Computed properties of BaSrMg (F-43m)

This crystal was derived from BaSrIn (F-43m) by replacing In by Mg.

How was it computed?
The geometry is from r2SCAN (our DFT code, 500 eV cutoff) under symmetry constraints. Values from the hybrid HSE06 (our DFT code) follow a separate relaxation.

Computing times, on virtual CPUs of a shared AMD EPYC server
Method | k-points | One run
r2SCAN (our DFT code) | 8×8×8 | 45 s on 1 CPU
rSCAN (GPAW) | 8×8×8 | not given
MS-B86bl (VASP) | 8×8×8 | not given
HSE06 (our DFT code) | 7×7×7 | 42 s on 4 CPUs
HISS (our DFT code) | 7×7×7 | 41 s on 4 CPUs
One run is the wall time to compute the 3-atom cell from scratch, at fixed geometry with those k-points, plus any analysis of its bands, orbitals and charges, which differs between methods.

The plasma energy is the unscreened one, from the bands' slopes on the Fermi surface, which was sampled on a fine grid of its own, and not on the k-mesh. It is not the plasmon's energy, which is shifted by transitions between bands. Among metals that have been measured, Drude fits to optical data mostly come within 10% of such values for simple and noble metals. They are up to about 40% lower for transition metals and their compounds, and lower still for strongly correlated ones. The resistivity is only the part that phonons cause in a perfect, ordered crystal, by the Boltzmann equation with harmonic phonons and no thermal expansion. ABINIT's is scaled to our DFT code's PBEsol plasma energy. In tests, half of 74 compounds measured 1.1 to 2 times r2SCAN's value, or 1.2 to 2.1 times PBEsol's, in part from their defects. A quarter measured more, carbides often several times as much, and a few about a third less than was computed. With a mean free path under about 3 nm a real metal's resistivity begins to saturate. That is left out, and may be why PBEsol puts titanium's and vanadium's about 25% high. Vanadium's is 60% high in r2SCAN, which makes its coupling too strong. HSE06 tends to make a metal's bands too wide and its moments too large, so a GGA is often nearer to measurement.

What does the calculation predict?
Property | Method and value
Formation energy (eV/atom) | r2SCAN gives 0.149, HSE06 gives 0.140
Volume per atom (Å³) | r2SCAN gives 53.03, HSE06 gives 54.06
Resistivity from phonons at 300 K (mean over directions), in μΩ cm | r2SCAN gives 116
Drude plasma energy (mean over directions), in eV | r2SCAN gives 2.32

It has no band gap in r2SCAN. It has none in HSE06 or HISS either. In ABINIT, PBEsol gives a resistivity from phonons at 300 K (mean over directions) of 97 μΩ cm (while in our DFT code it gives 88 μΩ cm).

What is known of its stability?
At 0 K, r2SCAN finds no imaginary vibration in a supercell of 24 atoms. In r2SCAN it is unstable against its elements.

Where are the atoms?
Cubic, F-43m (No. 216), with a = 8.601 Å
Sr 4b (0, 0, 1/2)
Mg 4c (1/4, 1/4, 1/4)
Ba 4a (0, 0, 0)